Relaxed structures: Ti2Se3Te

Biaxial strain was applied to Ti2Se3Te in the (0001) plane. Positive strain is tensile. The atoms and the rest of the lattice relaxed, so that the only stress is the imposed one.

Ti2Se3Te (P3m1), relaxed in PBE+D3(BJ) (VASP):
{"group": "P3m1", "cell": {"a": 3.492, "c": 12.663}, "sites": [["Se", "1a", 0, 0, 0.1138], ["Se", "1c", "2/3", "1/3", 0.6292], ["Se", "1c", "2/3", "1/3", 0.8819], ["Te", "1a", 0, 0, 0.3862], ["Ti", "1a", 0, 0, 0.7559], ["Ti", "1c", "2/3", "1/3", 0.2331]]}

Ti2Se3Te (P3m1), -1% biaxial strain in the (0001) plane, relaxed in PBE+D3(BJ) (VASP):
{"group": "P3m1", "cell": {"a": 3.457, "c": 12.785}, "sites": [["Se", "1a", 0, 0, 0.1133], ["Se", "1c", "2/3", "1/3", 0.6299], ["Se", "1c", "2/3", "1/3", 0.882], ["Te", "1a", 0, 0, 0.386], ["Ti", "1a", 0, 0, 0.7562], ["Ti", "1c", "2/3", "1/3", 0.2326]]}

Ti2Se3Te (P3m1), -0.5% biaxial strain in the (0001) plane, relaxed in PBE+D3(BJ) (VASP):
{"group": "P3m1", "cell": {"a": 3.475, "c": 12.719}, "sites": [["Se", "1a", 0, 0, 0.1135], ["Se", "1c", "2/3", "1/3", 0.6295], ["Se", "1c", "2/3", "1/3", 0.8819], ["Te", "1a", 0, 0, 0.3861], ["Ti", "1a", 0, 0, 0.756], ["Ti", "1c", "2/3", "1/3", 0.2329]]}

Ti2Se3Te (P3m1), +0.5% biaxial strain in the (0001) plane, relaxed in PBE+D3(BJ) (VASP):
{"group": "P3m1", "cell": {"a": 3.51, "c": 12.61}, "sites": [["Se", "1a", 0, 0, 0.1141], ["Se", "1c", "2/3", "1/3", 0.6289], ["Se", "1c", "2/3", "1/3", 0.8818], ["Te", "1a", 0, 0, 0.3862], ["Ti", "1a", 0, 0, 0.7557], ["Ti", "1c", "2/3", "1/3", 0.2333]]}

Ti2Se3Te (P3m1), +1% biaxial strain in the (0001) plane, relaxed in PBE+D3(BJ) (VASP):
{"group": "P3m1", "cell": {"a": 3.527, "c": 12.563}, "sites": [["Se", "1a", 0, 0, 0.1143], ["Se", "1c", "2/3", "1/3", 0.6288], ["Se", "1c", "2/3", "1/3", 0.8818], ["Te", "1a", 0, 0, 0.3861], ["Ti", "1a", 0, 0, 0.7556], ["Ti", "1c", "2/3", "1/3", 0.2334]]}

Ti2Se3Te (P3m1), +1% biaxial strain in the (0001) plane, other dimensions held, relaxed in PBE+D3(BJ) (VASP):
{"group": "P3m1", "cell": {"a": 3.527, "c": 12.662}, "sites": [["Se", "1a", 0, 0, 0.1151], ["Se", "1c", "2/3", "1/3", 0.6296], ["Se", "1c", "2/3", "1/3", 0.881], ["Te", "1a", 0, 0, 0.3853], ["Ti", "1a", 0, 0, 0.7556], ["Ti", "1c", "2/3", "1/3", 0.2334]]}
